Relaxed structures: GaAl3P3As

In GaAl3P3As, every Ga atom was replaced by B or In. Each began in the structure of GaAl3P3As, and the atoms and the lattice relaxed within its symmetry.

GaAl3P3As (Pmm2), relaxed in LDA (GPAW):
{"group": "Pmm2", "cell": {"a": 3.88, "b": 3.88, "c": 10.965}, "sites": [["Al", "1a", 0, 0, 0.5022], ["Al", "1a", 0, 0, 0.9935], ["Al", "1d", 0.5, 0.5, 0.2565], ["As", "1c", 0.5, 0, 0.125], ["Ga", "1d", 0.5, 0.5, 0.7477], ["P", "1b", 0, 0.5, 0.3795], ["P", "1b", 0, 0.5, 0.8714], ["P", "1c", 0.5, 0, 0.6242]]}

GaAl3P3As (Pmm2), relaxed in BEEF-vdW (VASP):
{"group": "Pmm2", "cell": {"a": 3.937, "b": 3.938, "c": 11.13}, "sites": [["Al", "1a", 0, 0, 0.5022], ["Al", "1a", 0, 0, 0.993], ["Al", "1d", 0.5, 0.5, 0.2574], ["As", "1c", 0.5, 0, 0.1252], ["Ga", "1d", 0.5, 0.5, 0.7473], ["P", "1b", 0, 0.5, 0.3799], ["P", "1b", 0, 0.5, 0.8713], ["P", "1c", 0.5, 0, 0.6236]]}

BAl3P3As (Pmm2), relaxed in LDA (GPAW):
{"group": "Pmm2", "cell": {"a": 3.67, "b": 3.672, "c": 10.825}, "sites": [["Al", "1a", 0, 0, 0.5184], ["Al", "1a", 0, 0, 0.9773], ["Al", "1d", 0.5, 0.5, 0.2564], ["As", "1c", 0.5, 0, 0.1168], ["B", "1d", 0.5, 0.5, 0.7478], ["P", "1b", 0, 0.5, 0.3875], ["P", "1b", 0, 0.5, 0.8443], ["P", "1c", 0.5, 0, 0.6515]]}

BAl3P3As (Pmm2), relaxed in BEEF-vdW (VASP):
{"group": "Pmm2", "cell": {"a": 3.73, "b": 3.732, "c": 10.953}, "sites": [["Al", "1a", 0, 0, 0.5179], ["Al", "1a", 0, 0, 0.9772], ["Al", "1d", 0.5, 0.5, 0.2573], ["As", "1c", 0.5, 0, 0.1172], ["B", "1d", 0.5, 0.5, 0.7474], ["P", "1b", 0, 0.5, 0.3878], ["P", "1b", 0, 0.5, 0.8454], ["P", "1c", 0.5, 0, 0.6498]]}

InAl3P3As (Pmm2), relaxed in LDA (GPAW):
{"group": "Pmm2", "cell": {"a": 3.945, "b": 3.945, "c": 11.15}, "sites": [["Al", "1a", 0, 0, 0.5062], ["Al", "1a", 0, 0, 0.998], ["Al", "1d", 0.5, 0.5, 0.7435], ["As", "1b", 0, 0.5, 0.8708], ["In", "1d", 0.5, 0.5, 0.2524], ["P", "1b", 0, 0.5, 0.3898], ["P", "1c", 0.5, 0, 0.1147], ["P", "1c", 0.5, 0, 0.6247]]}

InAl3P3As (Pmm2), relaxed in BEEF-vdW (VASP):
{"group": "Pmm2", "cell": {"a": 4.01, "b": 4.01, "c": 11.376}, "sites": [["Al", "1a", 0, 0, 0.5074], ["Al", "1a", 0, 0, 0.9973], ["Al", "1d", 0.5, 0.5, 0.7427], ["As", "1b", 0, 0.5, 0.87], ["In", "1d", 0.5, 0.5, 0.2527], ["P", "1b", 0, 0.5, 0.3922], ["P", "1c", 0.5, 0, 0.1128], ["P", "1c", 0.5, 0, 0.625]]}

InAl3P3As (Pmm2), held on the lattice of GaAl3P3As, relaxed in LDA (GPAW):
{"group": "Pmm2", "cell": {"a": 3.88, "b": 3.88, "c": 10.965}, "sites": [["Al", "1a", 0, 0, 0.0021], ["Al", "1a", 0, 0, 0.4936], ["Al", "1d", 0.5, 0.5, 0.2566], ["As", "1c", 0.5, 0, 0.1293], ["In", "1d", 0.5, 0.5, 0.7476], ["P", "1b", 0, 0.5, 0.3752], ["P", "1b", 0, 0.5, 0.8857], ["P", "1c", 0.5, 0, 0.6099]]}

InAl3P3As (Pmm2), held on the lattice of GaAl3P3As, relaxed in BEEF-vdW (VASP):
{"group": "Pmm2", "cell": {"a": 3.937, "b": 3.938, "c": 11.13}, "sites": [["Al", "1a", 0, 0, 0.0028], ["Al", "1a", 0, 0, 0.4925], ["Al", "1d", 0.5, 0.5, 0.2574], ["As", "1c", 0.5, 0, 0.1301], ["In", "1d", 0.5, 0.5, 0.7473], ["P", "1b", 0, 0.5, 0.375], ["P", "1b", 0, 0.5, 0.8875], ["P", "1c", 0.5, 0, 0.6075]]}
